Ag3TaSeTe3 (R3m)

This crystal was modelled from K3TaSeTe3 (R3m) by replacing K by Ag.

Structure relaxed by PBEsol in the program GPAW. Also run on that structure: the hybrid HSE06 (VASP) and MVS (VASP). Relaxed separately: the machine-learned potential PET-OMat-S.

Computing times, on virtual CPUs of a shared Intel Xeon server
Method | k-points | One run
PBEsol (GPAW) | 5×5×5 | 3.5 min on 4 CPUs
MVS (VASP) | 5×5×5 | not given
revM11 (VASP) | 3×3×3 | not given
HSE06 (VASP) | 3×3×3 | not given
PET-OMat-S | n/a | under 1 s on 1 CPU
One run is the wall time to compute the 8-atom cell from scratch, at fixed geometry with those k-points, plus any analysis of its bands, orbitals and charges, which differs between methods.

An atom moved by 0.9 Å as the cell relaxed, so its bonds may not be those that it was built with. The cell's proportions changed by 45% as it relaxed. Spin-orbit coupling is left out of the properties listed below, though the crystal holds Te. MVS is the meta-GGA “made very simple”, a forerunner of SCAN.

Property | Method and value
Band gap (eV) | PBEsol gives 0.24, HSE06 gives 0.64, MVS gives 0.66
Formation energy (eV/atom) | PBEsol gives −0.131, PET-OMat-S gives −0.181
Volume per atom (Å³) | PBEsol gives 25.50, PET-OMat-S gives 27.28
Bulk modulus (GPa) | PBEsol gives 56, PET-OMat-S gives 43
Harmonic-mean electron mass (m_e) | MVS gives 0.458
Harmonic-mean hole mass (m_e) | MVS gives 0.50
Shear modulus (GPa) | PBEsol gives 21, PET-OMat-S gives 16

revM11 typically makes a semiconductor's gap 4.3 eV too wide. The hybrid revM11 in the program VASP disagrees on the band gap, giving 4.45 eV.

At 0 K, PBEsol finds no imaginary vibration at the zone centre.

data_Ag3TaSeTe3
_symmetry_space_group_name_H-M 'R3m'
_symmetry_Int_Tables_number 160
_cell_length_a 12.069
_cell_length_b 12.069
_cell_length_c 4.853
_cell_angle_alpha 90
_cell_angle_beta 90
_cell_angle_gamma 120
loop_
_atom_site_label
_atom_site_fract_x
_atom_site_fract_y
_atom_site_fract_z
Ag1 0.396 0.198 0.0022
Se1 0 0 0.9729
Te1 0.2038 0.4076 0.162
Ta1 0 0 0.4517